Relaxed structures: GeSi5

The amount of P in GeSi5 was varied, by putting it in place of one Ge atom in cells of 36 and 24 atoms. In each cell the atoms and the lattice relaxed.

P substituting for Ge in GeSi5 (Cmc21), 16.7% P, relaxed in r2SCAN (VASP):
36
Lattice="5.8322 -5.3495 -0.0238 -5.8322 -5.3495 -0.0238 0 -0.0566 -12.6059" pbc="T T T"
Si -1.934 -8.045 -11.978
Si 1.944 -8.047 -12.005
Si -0.01 -2.695 -11.954
Ge -1.934 -5.736 -11.466
Ge 1.944 -5.744 -11.45
Ge -0.01 -0.386 -11.442
Si -3.888 -4.64 -10.66
Si 0.003 -4.64 -10.624
Si 3.885 -4.64 -10.624
Si -3.888 -4.613 -8.318
Si -0.017 -4.617 -8.275
Si 3.905 -4.617 -8.275
Si -1.963 -5.683 -7.485
Si 1.944 -5.663 -7.466
Si 0.019 -0.333 -7.462
Si -1.929 -7.975 -7.01
Si 1.944 -7.966 -7.041
Si -0.015 -2.625 -6.987
Si 0.027 -8.081 -5.669
Si 1.944 -2.787 -5.651
Si -1.971 -2.731 -5.645
Ge 0.013 -10.405 -5.174
P 1.944 -5.063 -5.21
Ge -1.957 -5.056 -5.15
Si 0.046 -6.107 -4.358
Si 3.843 -6.107 -4.358
Si -3.888 -6.201 -4.289
Si -3.888 -6.118 -1.959
Si 0.022 -6.092 -2.001
Si 3.866 -6.092 -2.001
Si -0.011 -10.391 -1.236
Si -1.933 -5.042 -1.212
Si 1.944 -5.028 -1.181
Si 0 -8.111 -0.748
Si -1.944 -2.762 -0.724
Si 1.944 -2.76 -0.675

P substituting for Ge in GeSi5 (Cmc21), 16.7% P, relaxed in PBE (VASP):
36
Lattice="5.8788 -5.3737 -0.0238 -5.8788 -5.3737 -0.0238 0 -0.0566 -12.6838" pbc="T T T"
Si -1.949 -8.092 -12.06
Si 1.96 -8.094 -12.089
Si -0.011 -2.718 -12.036
Ge -1.947 -5.765 -11.536
Ge 1.96 -5.776 -11.515
Ge -0.012 -0.391 -11.513
Si -3.919 -4.663 -10.726
Si 0.003 -4.661 -10.685
Si 3.916 -4.661 -10.685
Si -3.919 -4.63 -8.369
Si -0.018 -4.634 -8.321
Si 3.937 -4.634 -8.321
Si -1.98 -5.701 -7.532
Si 1.96 -5.681 -7.51
Si 0.02 -0.327 -7.508
Si -1.943 -8.006 -7.05
Si 1.96 -7.998 -7.084
Si -0.017 -2.632 -7.026
Si 0.029 -8.106 -5.711
Si 1.96 -2.792 -5.694
Si -1.989 -2.733 -5.687
Ge 0.015 -10.448 -5.201
Ge -1.975 -5.074 -5.177
P 1.96 -5.082 -5.242
Si 0.049 -6.131 -4.385
Si 3.87 -6.131 -4.385
Si -3.919 -6.233 -4.311
Si -3.919 -6.149 -1.965
Si 0.024 -6.123 -2.012
Si 3.895 -6.123 -2.012
Si -0.012 -10.444 -1.248
Si -1.947 -5.071 -1.224
Si 1.96 -5.058 -1.187
Si 0 -8.152 -0.753
Si -1.959 -2.779 -0.729
Si 1.96 -2.778 -0.676

P substituting for Ge in GeSi5 (Cmc21), 25% P, relaxed in r2SCAN (VASP):
24
Lattice="-1.9573 -5.33 -0.0368 7.8244 0.0016 -0.0016 -3.9147 0.0877 12.541" pbc="T T T"
Si -0.009 -2.629 0.619
Si 3.92 -2.618 0.634
Ge -0.005 -0.326 1.14
Ge 3.917 -0.318 1.187
Si -0.015 -4.572 1.948
Si 3.925 -4.562 1.954
Si -0.001 -4.554 4.295
Si 3.909 -4.524 4.295
Si 3.926 -0.257 5.11
Si -0.016 -0.261 5.159
Si 0.003 -2.571 5.598
Si 3.903 -2.537 5.588
Si -1.959 -2.709 6.909
Si 1.955 -2.65 6.925
P -1.962 -5.001 7.369
Ge 1.959 -4.967 7.403
Si -1.926 -0.726 8.237
Si 1.921 -0.685 8.227
Si -1.937 -0.642 10.58
Si 1.933 -0.641 10.569
Si -1.956 -4.914 11.346
Si 1.95 -4.925 11.288
Si 1.947 -2.656 11.812
Si -1.953 -2.645 11.84

P substituting for Ge in GeSi5 (Cmc21), 25% P, relaxed in PBE (VASP):
24
Lattice="-1.9724 -5.3529 -0.0366 7.885 0.0016 -0.0013 -3.9446 0.087 12.613" pbc="T T T"
Si -0.01 -2.653 0.614
Si 3.951 -2.639 0.63
Ge -0.005 -0.332 1.143
Ge 3.947 -0.325 1.202
Si -0.017 -4.593 1.963
Si 3.957 -4.582 1.969
Si -0.001 -4.572 4.324
Si 3.94 -4.538 4.325
Si 3.957 -0.249 5.139
Si -0.017 -0.255 5.192
Si 0.004 -2.579 5.633
Si 3.933 -2.541 5.622
Si -1.974 -2.713 6.94
Si 1.97 -2.651 6.958
P -1.978 -5.019 7.415
Ge 1.974 -4.984 7.453
Si -1.937 -0.728 8.284
Si 1.932 -0.684 8.275
Si -1.949 -0.65 10.642
Si 1.948 -0.649 10.631
Si 1.966 -4.955 11.345
Si -1.97 -4.944 11.414
Si -1.967 -2.662 11.909
Si 1.963 -2.674 11.879
